Cubic Cs2TaNbS6 from first principles

Cs2TaNbS6 was derived from K2TaNbO6 (Pmm2; itself made from KNbO3 by substitution) by replacing O by S, then relaxing it anew from a structure of space group Fm-3m, then replacing K by Cs.

We optimised the atoms and lattice with plane-wave PBE in VASP, keeping the symmetry. For comparison we relaxed it with the machine-learned potential PET-MAD-S 1.6+D3(BJ).

Computing times, on virtual CPUs of a shared server
Method | k-points | One run
PBE (VASP) | 4×4×4 | 97 s on 1 CPU
r2SCAN (VASP) | 4×4×4 | 4.5 min on 1 CPU
PET-MAD-S 1.6+D3(BJ) | n/a | under 1 s on 1 CPU
One run is the wall time to compute the 10-atom cell from scratch, at fixed geometry with those k-points, plus any analysis of its bands, orbitals and charges, which differs between methods.

A machine-learned potential finds that this structure, once disturbed, distorts and gains at least 119 meV per atom. The formation energy's elemental references include the S8 molecule.

The crystal is cubic (Fm-3m). Its primitive cell in extended XYZ format, in Å:
10
Lattice="0 4.9347 4.9347 4.9347 0 4.9347 4.9347 4.9347 0" pbc="T T T"
S 2.474 4.935 4.935
S 7.396 4.935 4.935
S 4.935 2.474 4.935
S 4.935 7.396 4.935
S 4.935 4.935 2.474
S 4.935 4.935 7.396
Cs 2.467 2.467 2.467
Cs 7.402 7.402 7.402
Nb 0 0 0
Ta 4.935 4.935 4.935

Ta has 6 S at 2.46 Å; Nb has 6 S at 2.47 Å.

At 0 K, PBE finds it unstable, with imaginary vibration at the zone centre (down to 148i cm⁻¹).

Property | PBE | PET-MAD-S 1.6+D3(BJ)
Formation energy (eV/atom) | −0.951 | −1.284
Volume per atom (Å³) | 24.03 | 23.40
Bulk modulus (GPa) | n/a | 83
Highest TO phonon at Γ (cm⁻¹) | 431 | 446

It has no band gap in PBE.